Relaxed structures: Pb3Sn2S3Se2

Films of Pb3Sn2S3Se2 were cut with (100) or (110) faces. Each has the bulk's composition, and bare surfaces. The in-plane lattice was held at the bulk's, and all atoms relaxed.

The (100) surface of Pb3Sn2S3Se2 (I4mm), 8.4 Å film, relaxed in HSE06:
40
Lattice="30.3661 0 0 0 4.2399 0 0 0 19.2807" pbc="T T F"
Se 24.042 2.12 5.807
Pb 27.514 2.12 5.839
Pb 21.218 2.12 5.889
Se -0.002 2.12 6.138
Sn 3.438 2.12 6.289
Sn 15.377 2.12 6.765
S 18.017 2.12 6.929
Pb 9.332 2.12 7.007
S 5.896 2.12 7.13
S 12.002 2.12 7.359
S 27.158 0 7.516
S 21.084 0 7.614
Pb 24.32 0 7.698
S 2.848 0 7.814
Sn 0.169 0 7.911
Se 15.256 0 8.538
Sn 18.477 0 8.467
Pb 5.936 0 8.854
Se 8.892 0 8.852
Pb 12.321 0 9.058
Pb 27.504 2.12 10.222
Pb 21.119 2.12 10.427
Se 24.075 2.12 10.429
Se 0.073 2.12 10.743
Sn 3.294 2.12 10.814
Sn 15.352 2.12 11.37
S 18.031 2.12 11.467
Pb 9.137 2.12 11.582
S 5.901 2.12 11.666
S 11.975 2.12 11.765
S 27.185 0 11.922
S 21.079 0 12.151
Pb 24.515 0 12.274
S 2.834 0 12.352
Sn 0.194 0 12.516
Sn 18.621 0 12.992
Se 15.181 0 13.143
Pb 6.035 0 13.391
Pb 12.331 0 13.441
Se 8.859 0 13.474

The (100) surface of Pb3Sn2S3Se2 (I4mm), 8.4 Å film, relaxed in PBEsol:
40
Lattice="29.6396 0 0 0 4.1871 0 0 0 19.2807" pbc="T T F"
Se 23.477 2.094 5.709
Pb 26.83 2.094 5.753
Se 0.073 2.094 5.996
Pb 20.627 2.094 6.017
Sn 3.358 2.094 6.357
Sn 14.908 2.094 7.1
S 17.595 2.094 7.138
S 5.855 2.094 7.194
Pb 9.084 2.094 7.211
S 26.593 0 7.468
S 11.808 2.094 7.543
Pb 23.7 0 7.621
Sn 0.067 0 7.802
S 20.663 0 7.754
S 2.797 0 7.908
Sn 17.984 0 8.712
Pb 5.739 0 8.945
Se 14.932 0 8.915
Se 8.721 0 9.083
Pb 11.946 0 9.294
Pb 26.766 2.094 9.987
Se 23.54 2.094 10.197
Pb 20.559 2.094 10.335
Se 0.113 2.094 10.366
Sn 3.164 2.094 10.569
S 17.617 2.094 11.373
S 5.844 2.094 11.527
Sn 14.887 2.094 11.479
S 26.628 0 11.737
Pb 8.88 2.094 11.66
S 11.773 2.094 11.813
S 2.775 0 12.143
S 20.675 0 12.087
Pb 23.903 0 12.07
Sn 0.088 0 12.18
Sn 18.178 0 12.924
Pb 5.807 0 13.263
Se 14.893 0 13.285
Pb 12.01 0 13.527
Se 8.657 0 13.572

The (100) surface of Pb3Sn2S3Se2 (I4mm), 8.4 Å film, relaxed in r2SCAN:
40
Lattice="30.3839 0 0 0 4.2425 0 0 0 19.2807" pbc="T T F"
Se 24.05 2.121 5.811
Pb 27.516 2.121 5.817
Pb 21.224 2.121 5.889
Se 30.368 2.121 6.144
Sn 3.455 2.121 6.276
Sn 15.394 2.121 6.757
S 18.035 2.121 6.95
Pb 9.341 2.121 7.018
S 5.903 2.121 7.142
S 12.012 2.121 7.4
S 27.165 0 7.505
S 21.098 0 7.627
Pb 24.329 0 7.711
S 2.844 0 7.803
Sn 0.167 0 7.914
Se 15.271 0 8.532
Sn 18.49 0 8.495
Pb 5.936 0 8.882
Se 8.893 0 8.869
Pb 12.349 0 9.107
Pb 27.54 2.121 10.173
Pb 21.128 2.121 10.399
Se 24.085 2.121 10.411
Se 0.079 2.121 10.748
Sn 3.298 2.121 10.786
Sn 15.359 2.121 11.366
S 18.036 2.121 11.478
Pb 9.137 2.121 11.569
S 5.906 2.121 11.654
S 11.973 2.121 11.776
S 27.204 0 11.881
S 21.095 0 12.138
S 2.843 0 12.331
Pb 24.533 0 12.262
Sn 0.202 0 12.524
Sn 18.647 0 13.004
Se 15.176 0 13.137
Pb 6.033 0 13.392
Se 8.858 0 13.469
Pb 12.324 0 13.464
